Computed properties of Au2GaAl2 (Cmc21)

Au2GaAl2 was built from Au2GaSn2 (Cmc21) by replacing Sn by Al.

Method
We optimised the atoms and lattice with plane-wave PBEsol in our DFT code, keeping the symmetry. For comparison we relaxed it with the hybrid HSE06 (our DFT code).

Computing times, on virtual CPUs of a shared AMD EPYC server
Method | k-points | One run
PBEsol (our DFT code) | 8×8×4 | 80 s on 1 CPU
v2-sregTM (VASP) | 8×8×4 | not given
r2SCAN (our DFT code) | 8×8×4 | 56 s on 1 CPU
HSE06 (our DFT code) | 8×8×4 | 83 s on 8 CPUs
HSEsol (our DFT code) | 8×8×4 | 77 s on 8 CPUs
One run is the wall time to compute the 10-atom cell from scratch, at fixed geometry with those k-points, plus any analysis of its bands, orbitals and charges, which differs between methods.

The cell's proportions changed by 41% as it relaxed. A machine-learned potential finds that this structure, once disturbed, distorts and gains at least 41 meV per atom. PBEsol: This metal's shear constants change too much with the k-mesh or smearing to give. HSE06 tends to make a metal's bands too wide and its moments too large, so a GGA is often nearer to measurement. The density of states is a broadened average over interpolated bands, and can be 20% or more from the value at the Fermi level itself.

Structure
The crystal is orthorhombic (Cmc21). Its primitive cell in JSON:
{"lattice_angstrom": [[-6.5823, 0.0, -2.1406], [6.5823, 0.0, -2.1406], [0.0, -6.1706, 0.0]], "species": ["Ga", "Ga", "Al", "Al", "Al", "Al", "Au", "Au", "Au", "Au"], "fractional": [[0.6614, 0.3386, 0.5224], [0.3386, 0.6614, 0.0224], [0.8556, 0.1444, 0.7114], [0.1444, 0.8556, 0.2114], [0.5519, 0.4481, 0.9115], [0.4481, 0.5519, 0.4115], [0.961, 0.039, 0.0883], [0.039, 0.961, 0.5883], [0.7301, 0.2699, 0.0778], [0.2699, 0.7301, 0.5778]]}

Properties
Method | Formation energy (eV/atom) | Volume per atom (Å³) | Bulk modulus (GPa) | Density of states at E_F (states/eV per atom)
PBEsol | −0.259 | 17.39 | 95 | 0.32
HSE06 | −0.239 | 17.82 | n/a | 0.25

It has no band gap in PBEsol. It has none in HSE06 or HSEsol either. With 11×11×5 k-points in place of 8×8×4, PBEsol gives a density of states at E_F of 0.28 states/eV per atom.

Stability
At 0 K, the machine-learned potential SevenNet-l3i5 finds no imaginary vibration in a supercell of 80 atoms.